Relaxed structures: MnTe

In MnTe, every Mn atom was replaced by Fe, Zn or Sn. Each began in the structure of MnTe, and the atoms and the lattice relaxed within its symmetry.

FeTe (Fm-3m), spin-polarized, not the ground state, unstable to distortion according to a learned potential, relaxed in PBEsol (VASP):
{"group": "Fm-3m", "cell": {"a": 5.332}, "sites": [["Fe", "4a", 0, 0, 0], ["Te", "4b", 0, 0, 0.5]]}

ZnTe (Fm-3m), held on the lattice of MnTe, relaxed in PBEsol (VASP):
{"group": "Fm-3m", "cell": {"a": 5.603}, "sites": [["Te", "4b", 0, 0, 0.5], ["Zn", "4a", 0, 0, 0]]}
